SrCa3Zn6Ga2 (R3m)

This crystal was derived from Ca2Mg3Ga (R-3m) by replacing 25% of the Ca by Sr in an ordered pattern, then replacing Mg by Zn.

How was it computed?
r2SCAN: meta-GGA DFT, gave the structure
HSE06: hybrid DFT, relaxed for itself
PBEsol: plane-wave DFT, relaxed for itself
PET-OMat-S: machine-learned potential, relaxed for itself

Computing times, on virtual CPUs of a shared AMD EPYC server
Method | k-points | One run
r2SCAN | 6×6×6 | 1.7 min on 1 CPU
PBEsol | 6×6×6 | 72 s on 1 CPU
r2SCAN+SOC | 6×6×6 | 3.1 min on 2 CPUs
HSE06 | 6×6×6 | 2 min on 8 CPUs
PET-OMat-S | n/a | under 1 s on 1 CPU
One run is the wall time to compute the 12-atom cell from scratch, at fixed geometry with those k-points, plus any analysis of its bands, orbitals and charges, which differs between methods.

HSE06 tends to make a metal's bands too wide and its moments too large, so a GGA is often nearer to measurement. The density of states is a broadened average over interpolated bands, and can be 20% or more from the value at the Fermi level itself.

What does the calculation predict?
Property | r2SCAN | HSE06 | PBEsol | PET-OMat-S
Formation energy (eV/atom) | −0.307 | −0.268 | −0.296 | −0.274
Volume per atom (Å³) | 20.34 | 21.33 | 19.79 | 21.41
Bulk modulus (GPa) | n/a | n/a | 53 | 31
Density of states within 0.4 eV of E_F (states/eV per atom) | 0.46 | 0.41 | 0.50 | n/a
Shear modulus (GPa) | n/a | n/a | 34 | 19
Debye temperature from elasticity (K) | n/a | n/a | 313 | 238
Highest phonon at Γ (cm⁻¹) | 199 | n/a | 197 | 188

It has no band gap in r2SCAN. It has none in HSE06 either.

What is known of its stability?
At 0 K, r2SCAN finds no imaginary vibration at the zone centre.

Where are the atoms?
The crystal is trigonal (R3m). Its primitive cell in POSCAR format:
SrCa3Zn6Ga2
1.0
-5.547 0 0
-2.7735 -4.8039 0
2.7735 -1.6013 9.1596
Zn Sr Ca Ga
6 1 3 2
Direct
0.996 0.2537 0.2457
0.0051 0.7456 0.7559
0.996 0.7503 0.2457
0.0051 0.2492 0.7559
0.4994 0.7503 0.2457
0.5015 0.2492 0.7559
0.3753 0.8123 0.563
0.3731 0.3135 0.0596
0.6273 0.6864 0.9409
0.6234 0.1883 0.435
0.0053 0.9973 0.008
0.9925 0.5038 0.4887